Relaxed structures: VNCl4

One point defect at a time was put into VNCl4: N vacancy; Cl-on-N antisite; N interstitial. The perfect cell has 36 atoms. Its lattice was held, and the atoms relaxed.

VNCl4 (P-1), relaxed in r2SCAN+D3(BJ):
{"group": "P-1", "cell": {"a": 5.887, "b": 7.093, "c": 7.624, "alpha": 108.43, "beta": 95.28, "gamma": 112.02}, "sites": [["Cl", "2i", 0.0202, 0.2057, 0.4483], ["Cl", "2i", 0.055, 0.2674, 0.9059], ["Cl", "2i", 0.4036, 0.6948, 0.8399], ["Cl", "2i", 0.4538, 0.7767, 0.3457], ["N", "2i", 0.4076, 0.1475, 0.2424], ["V", "2i", 0.2347, 0.9993, 0.3463]]}

VNCl4 (P-1), relaxed in rVV10:
{"group": "P-1", "cell": {"a": 5.937, "b": 6.998, "c": 7.587, "alpha": 107.97, "beta": 95.81, "gamma": 111.56}, "sites": [["Cl", "2i", 0.0178, 0.211, 0.4472], ["Cl", "2i", 0.057, 0.2698, 0.9131], ["Cl", "2i", 0.3994, 0.6851, 0.8419], ["Cl", "2i", 0.4536, 0.7723, 0.344], ["N", "2i", 0.4063, 0.1523, 0.2379], ["V", "2i", 0.2326, 0.0003, 0.3429]]}

VNCl4 (P-1), relaxed in r2SCAN+rVV10:
{"group": "P-1", "cell": {"a": 5.877, "b": 7.05, "c": 7.586, "alpha": 108.55, "beta": 95.38, "gamma": 111.87}, "sites": [["Cl", "2i", 0.019, 0.2069, 0.4485], ["Cl", "2i", 0.057, 0.2687, 0.9087], ["Cl", "2i", 0.4028, 0.6955, 0.8416], ["Cl", "2i", 0.4535, 0.7746, 0.3443], ["N", "2i", 0.4072, 0.1473, 0.2412], ["V", "2i", 0.234, 0.9988, 0.3456]]}

A neutral N vacancy in VNCl4 (P-1), 36-atom cell, spin-polarized, relaxed in r2SCAN+D3(BJ):
35
Lattice="3.412 -3.6674 -7.0113 -5.2613 2.739 -7.0251 8.9853 6.7527 -0.0647" pbc="T T T"
Cl 0.256 -0.122 -12.583
Cl 4.348 3.32 -11.674
V 8.37 4.948 -11.666
Cl 6.415 5.94 -10.978
Cl 7.307 3.006 -10.274
Cl 1.364 2.766 -10.205
Cl 0.343 -1.207 -9.457
V -0.525 3.805 -9.466
V 5.365 3.977 -9.534
Cl 3.441 5.356 -9.511
N 4.732 2.674 -8.795
N -1.196 2.518 -8.738
Cl -1.926 1.23 -8.166
Cl 4.007 1.405 -8.179
Cl 6.159 5.019 -7.758
Cl 3.056 -1.613 -7.675
Cl 0.268 4.85 -7.699
Cl 1.001 0.879 -6.358
Cl 6.858 0.891 -6.367
Cl 4.095 7.649 -6.435
Cl 3.251 4.435 -5.985
Cl 9.053 4.565 -5.958
N 8.335 3.264 -5.392
N 2.504 3.196 -5.331
V 7.674 1.975 -4.651
Cl 6.784 7.167 -4.67
Cl 3.701 0.465 -4.602
V 1.822 1.919 -4.591
Cl -0.08 2.954 -3.876
Cl 5.787 3.018 -3.902
Cl 0.715 -0.049 -3.152
V -1.152 1.019 -2.429
Cl 2.818 2.487 -2.424
N 7.129 6.493 -1.771
Cl 6.399 5.205 -1.196

A neutral N vacancy in VNCl4 (P-1), 36-atom cell, spin-polarized, relaxed in rVV10:
35
Lattice="3.4149 -3.6185 -7.0017 -5.2722 2.6495 -6.9909 9.1171 6.7658 -0.0581" pbc="T T T"
Cl 0.285 -0.085 -12.576
V 8.502 4.992 -11.651
Cl 4.439 3.272 -11.649
Cl 6.511 5.955 -10.958
Cl 1.437 2.685 -10.158
Cl 7.426 2.984 -10.229
V 5.465 3.947 -9.477
Cl 3.515 5.34 -9.473
Cl 0.334 -1.187 -9.417
V -0.471 3.73 -9.401
N -1.158 2.428 -8.666
N 4.817 2.629 -8.734
Cl -1.932 1.13 -8.111
Cl 4.053 1.346 -8.134
Cl 6.249 5.011 -7.68
Cl 3.078 -1.591 -7.607
Cl 0.323 4.792 -7.614
Cl 1.022 0.864 -6.384
Cl 6.915 0.901 -6.39
Cl 4.198 7.623 -6.436
Cl 3.329 4.471 -5.974
Cl 9.162 4.647 -5.96
N 8.412 3.324 -5.423
N 2.541 3.217 -5.342
V 7.744 2.017 -4.672
Cl 6.912 7.129 -4.657
Cl 3.754 0.457 -4.603
V 1.846 1.921 -4.6
Cl -0.079 2.951 -3.866
Cl 5.836 3.061 -3.9
Cl 0.75 -0.089 -3.138
V -1.135 0.977 -2.391
Cl 2.851 2.506 -2.401
N 7.263 6.445 -1.727
Cl 6.501 5.137 -1.175

A neutral N vacancy in VNCl4 (P-1), 36-atom cell, spin-polarized, relaxed in r2SCAN+rVV10:
35
Lattice="3.3971 -3.6337 -6.963 -5.246 2.7224 -6.985 8.9835 6.7397 -0.0716" pbc="T T T"
Cl 0.259 -0.1 -12.508
Cl 4.353 3.317 -11.616
V 8.364 4.958 -11.601
Cl 6.403 5.944 -10.92
Cl 7.309 3.015 -10.214
Cl 1.379 2.76 -10.148
V 5.363 3.983 -9.476
Cl 3.44 5.36 -9.453
Cl 0.333 -1.18 -9.385
V -0.513 3.798 -9.407
N -1.186 2.511 -8.679
N 4.726 2.682 -8.735
Cl -1.925 1.226 -8.113
Cl 3.987 1.421 -8.117
Cl 6.162 5.021 -7.699
Cl 3.051 -1.586 -7.606
Cl 0.285 4.837 -7.638
Cl 4.102 7.631 -6.423
Cl 0.994 0.882 -6.336
Cl 6.839 0.902 -6.347
Cl 3.263 4.429 -5.96
Cl 9.053 4.569 -5.937
N 8.323 3.272 -5.374
N 2.505 3.195 -5.309
Cl 6.795 7.146 -4.658
Cl 3.7 0.467 -4.583
V 1.82 1.918 -4.569
V 7.66 1.984 -4.632
Cl -0.083 2.951 -3.853
Cl 5.771 3.026 -3.882
Cl 0.726 -0.051 -3.131
V -1.145 1.015 -2.409
Cl 2.813 2.493 -2.4
N 7.133 6.476 -1.759
Cl 6.393 5.193 -1.183

A neutral Cl-on-N antisite in VNCl4 (P-1), 36-atom cell, spin-polarized, relaxed in r2SCAN+D3(BJ):
36
Lattice="3.412 -3.6674 -7.0113 -5.2613 2.739 -7.0251 8.9853 6.7527 -0.0647" pbc="T T T"
Cl 0.691 1.094 -12.846
Cl 4.268 3.291 -11.582
V 8.188 4.491 -11.545
Cl 6.359 5.774 -11.019
Cl 7.206 2.778 -10.176
Cl 1.371 2.871 -10.103
Cl 0.353 -1.208 -9.643
V 5.325 3.942 -9.465
V -0.555 3.868 -9.39
Cl 3.456 5.396 -9.405
N -1.172 2.522 -8.715
N 4.654 2.675 -8.697
Cl -1.75 1.085 -8.355
Cl 3.95 1.356 -8.164
Cl 6.266 4.965 -7.758
Cl 2.947 -1.512 -7.744
Cl 0.248 4.91 -7.633
Cl 4.092 7.251 -6.483
Cl 1.007 0.825 -6.321
Cl 6.848 1.044 -6.293
Cl -3.508 2.933 -6.251
Cl 3.204 4.427 -5.946
Cl 9.126 4.566 -5.911
N 2.488 3.154 -5.32
N 8.37 3.325 -5.273
Cl 6.866 6.999 -4.673
V 1.81 1.888 -4.568
Cl 3.716 0.489 -4.531
V 7.676 2.062 -4.517
Cl -0.108 2.918 -3.923
Cl 5.779 3.102 -3.814
Cl 0.747 -0.052 -3.06
V -1.183 0.996 -2.47
Cl 2.784 2.526 -2.387
N 7.112 6.508 -1.738
Cl 6.404 5.244 -1.086

A neutral Cl-on-N antisite in VNCl4 (P-1), 36-atom cell, spin-polarized, relaxed in rVV10:
36
Lattice="3.4149 -3.6185 -7.0017 -5.2722 2.6495 -6.9909 9.1171 6.7658 -0.0581" pbc="T T T"
Cl 0.757 1.174 -12.867
Cl 4.36 3.253 -11.558
V 8.307 4.513 -11.524
Cl 6.463 5.795 -10.986
Cl 7.339 2.777 -10.157
Cl 1.448 2.798 -10.056
Cl 0.351 -1.177 -9.627
V 5.427 3.915 -9.412
Cl 3.528 5.382 -9.355
V -0.507 3.783 -9.329
N -1.135 2.421 -8.646
N 4.748 2.627 -8.64
Cl -1.763 0.981 -8.277
Cl 4.001 1.298 -8.118
Cl 2.952 -1.501 -7.676
Cl 6.371 4.951 -7.676
Cl 0.31 4.84 -7.556
Cl 4.178 7.21 -6.474
Cl 1.012 0.812 -6.35
Cl 6.919 1.085 -6.325
Cl -3.469 2.88 -6.218
Cl 3.27 4.457 -5.935
Cl 9.252 4.635 -5.922
N 2.518 3.165 -5.33
N 8.45 3.392 -5.288
Cl 6.993 6.947 -4.661
V 1.827 1.881 -4.575
Cl 3.758 0.473 -4.53
V 7.747 2.118 -4.513
Cl -0.111 2.911 -3.906
Cl 5.821 3.15 -3.813
Cl 0.776 -0.101 -3.04
V -1.175 0.95 -2.437
Cl 2.817 2.537 -2.367
N 7.231 6.46 -1.697
Cl 6.493 5.17 -1.071

A neutral Cl-on-N antisite in VNCl4 (P-1), 36-atom cell, spin-polarized, relaxed in r2SCAN+rVV10:
36
Lattice="3.3971 -3.6337 -6.963 -5.246 2.7224 -6.985 8.9835 6.7397 -0.0716" pbc="T T T"
Cl 0.698 1.111 -12.768
Cl 4.271 3.289 -11.524
V 8.184 4.495 -11.479
Cl 6.351 5.777 -10.958
Cl 7.206 2.78 -10.113
Cl 1.383 2.869 -10.043
Cl 0.345 -1.186 -9.571
V 5.323 3.945 -9.406
V -0.547 3.864 -9.331
Cl 3.455 5.401 -9.345
N -1.165 2.517 -8.658
N 4.648 2.681 -8.637
Cl -1.75 1.079 -8.307
Cl 3.934 1.366 -8.103
Cl 2.943 -1.488 -7.675
Cl 6.271 4.963 -7.699
Cl 0.263 4.9 -7.572
Cl 4.098 7.233 -6.468
Cl 0.994 0.834 -6.302
Cl 6.832 1.066 -6.275
Cl -3.489 2.915 -6.221
Cl 3.215 4.421 -5.925
Cl 9.131 4.571 -5.895
N 2.486 3.155 -5.298
N 8.362 3.339 -5.252
Cl 6.876 6.971 -4.659
Cl 3.713 0.496 -4.513
V 1.805 1.889 -4.546
V 7.664 2.078 -4.495
Cl -0.116 2.915 -3.9
Cl 5.763 3.115 -3.793
Cl 0.76 -0.054 -3.042
V -1.174 0.988 -2.45
Cl 2.777 2.535 -2.366
N 7.118 6.488 -1.725
Cl 6.398 5.229 -1.074

A neutral N interstitial in VNCl4 (P-1), 36-atom cell, spin-polarized, relaxed in r2SCAN+D3(BJ):
37
Lattice="3.412 -3.6674 -7.0113 -5.2613 2.739 -7.0251 8.9853 6.7527 -0.0647" pbc="T T T"
N 0.6 0.236 -12.93
N 0.092 -0.59 -12.422
Cl 4.26 3.369 -11.665
V 8.18 4.54 -11.468
Cl 6.367 5.818 -10.9
Cl 1.387 2.681 -10.411
Cl 7.169 2.771 -10.183
V -0.489 3.53 -9.46
V 5.249 3.88 -9.481
Cl 0.387 -1.35 -9.445
Cl 3.421 5.357 -9.208
N -1.111 2.186 -8.789
N 4.488 2.63 -8.77
Cl -1.911 0.987 -8.128
Cl 3.513 1.548 -8.135
Cl 3.107 -1.824 -7.698
Cl 6.189 4.805 -7.71
Cl 0.307 4.421 -7.616
Cl 6.591 0.398 -7.533
Cl 1.002 0.798 -6.395
Cl 4.092 7.393 -6.415
Cl 6.187 1.804 -6.106
Cl 9.16 4.492 -6.024
Cl 3.199 4.343 -5.797
N 2.548 3.015 -5.213
N 8.406 3.432 -5.098
Cl 6.815 6.991 -4.659
Cl 3.66 0.211 -4.61
V 1.828 1.705 -4.574
V 7.726 2.169 -4.295
Cl -0.036 2.777 -3.837
Cl 5.612 3.009 -3.582
Cl 0.667 -0.298 -3.185
V -1.168 0.803 -2.433
Cl 2.747 2.011 -2.311
N 7.1 6.324 -1.718
Cl 6.34 5.156 -0.962

A neutral N interstitial in VNCl4 (P-1), 36-atom cell, spin-polarized, relaxed in rVV10:
37
Lattice="3.4149 -3.6185 -7.0017 -5.2722 2.6495 -6.9909 9.1171 6.7658 -0.0581" pbc="T T T"
N 0.605 0.257 -12.896
N 0.071 -0.583 -12.407
Cl 4.31 3.302 -11.701
V 8.283 4.565 -11.466
Cl 6.434 5.836 -10.908
Cl 1.465 2.599 -10.309
Cl 7.287 2.788 -10.17
V 5.281 3.881 -9.486
Cl 0.381 -1.308 -9.441
V -0.447 3.43 -9.364
Cl 3.463 5.398 -9.122
N 4.536 2.595 -8.77
N -1.082 2.07 -8.694
Cl -1.899 0.821 -8.089
Cl 3.62 1.43 -8.133
Cl 6.29 4.776 -7.667
Cl 3.116 -1.786 -7.649
Cl 6.733 0.482 -7.519
Cl 0.353 4.364 -7.518
Cl 1.038 0.766 -6.417
Cl 4.194 7.364 -6.436
Cl 6.223 1.827 -6
Cl 9.26 4.571 -6.007
Cl 3.296 4.357 -5.807
N 2.607 3.017 -5.229
N 8.52 3.479 -5.077
Cl 6.944 6.957 -4.662
Cl 3.716 0.173 -4.584
V 1.867 1.695 -4.582
V 7.851 2.218 -4.244
Cl -0.023 2.774 -3.846
Cl 5.701 3.065 -3.569
Cl 0.703 -0.334 -3.158
V -1.159 0.776 -2.418
Cl 2.784 2.027 -2.287
N 7.214 6.302 -1.689
Cl 6.391 5.148 -0.935

A neutral N interstitial in VNCl4 (P-1), 36-atom cell, spin-polarized, relaxed in r2SCAN+rVV10:
37
Lattice="3.3971 -3.6337 -6.963 -5.246 2.7224 -6.985 8.9835 6.7397 -0.0716" pbc="T T T"
N 0.613 0.253 -12.857
N 0.093 -0.566 -12.348
Cl 4.268 3.378 -11.608
V 8.172 4.558 -11.402
Cl 6.357 5.834 -10.835
Cl 1.406 2.674 -10.37
Cl 7.172 2.786 -10.115
Cl 0.382 -1.318 -9.375
V -0.467 3.511 -9.408
V 5.246 3.891 -9.422
Cl 3.414 5.363 -9.143
N -1.091 2.167 -8.738
N 4.482 2.641 -8.712
Cl -1.915 0.99 -8.064
Cl 3.494 1.571 -8.074
Cl 3.104 -1.806 -7.632
Cl 0.326 4.396 -7.558
Cl 6.184 4.815 -7.648
Cl 6.56 0.408 -7.5
Cl 1 0.802 -6.376
Cl 4.091 7.381 -6.397
Cl 6.178 1.835 -6.084
Cl 9.156 4.496 -6.01
Cl 3.209 4.339 -5.766
N 2.553 3.012 -5.184
N 8.394 3.451 -5.073
Cl 3.665 0.209 -4.599
V 1.831 1.698 -4.551
Cl 6.82 6.971 -4.649
V 7.712 2.186 -4.27
Cl -0.035 2.77 -3.812
Cl 5.595 3.017 -3.548
Cl 0.67 -0.31 -3.172
V -1.162 0.794 -2.417
Cl 2.741 1.985 -2.285
N 7.096 6.306 -1.709
Cl 6.321 5.147 -0.953
